Trigonal Y2In5N7 from first principles

This crystal was built from Y2Sc5N7 (R-3m; itself made from ScN by substitution) by replacing Sc by In.

Method
PBEsol: plane-wave DFT (VASP), gave the structure
PET-MAD-S 1.6: machine-learned potential, relaxed for itself
r2SCAN: meta-GGA DFT (VASP), at the PBEsol geometry

Computing times, on virtual CPUs of a shared server
Method | k-points | One run
PBEsol (VASP) | 8×8×8 | 3.8 min on 8 CPUs
r2SCAN (VASP) | 8×8×8 | 17 min on 8 CPUs
PET-MAD-S 1.6 | n/a | 1.5 s on 1 CPU
One run is the wall time to compute the 14-atom cell from scratch, at fixed geometry with those k-points, plus any analysis of its bands, orbitals and charges, which differs between methods.

Structure
The crystal is trigonal (R-3m). Its primitive cell in extended XYZ format, in Å:
14
Lattice="-3.3584 0 0 1.6792 -2.9084 0 0 -1.9389 18.7044" pbc="T T T"
N -1.679 -2.908 12.014
N -1.679 -0.969 9.352
N 0 -1.939 6.691
N -1.679 -2.908 3.989
N -1.679 -0.969 1.331
N 0 -3.878 17.374
N 0 -1.939 14.715
In 0 -1.939 10.683
In -1.679 -2.908 8.021
In 0 -1.939 2.658
In 0 0 0
In -1.679 -2.908 16.046
Y 0 -3.878 13.365
Y -1.679 -0.969 5.34

Y has 6 N at 2.36 Å; In has 6 N at 2.35 Å.

Properties
Property | Method and value
Band gap (eV) | PBEsol gives 0.80, r2SCAN gives 1.29
Formation energy (eV/atom) | PBEsol gives −0.446, PET-MAD-S 1.6 gives −0.547
Volume per atom (Å³) | PBEsol gives 13.05, PET-MAD-S 1.6 gives 13.09
Bulk modulus (GPa) | PET-MAD-S 1.6 gives 171
Harmonic-mean electron mass (m_e) | PBEsol gives 0.122

In PBEsol the gap is nearly direct; the valence edge is mainly N p; the conduction edge is mainly In s and N s.

Stability
At 0 K, PET-MAD-S 1.6 finds no imaginary vibration in a supercell of 56 atoms.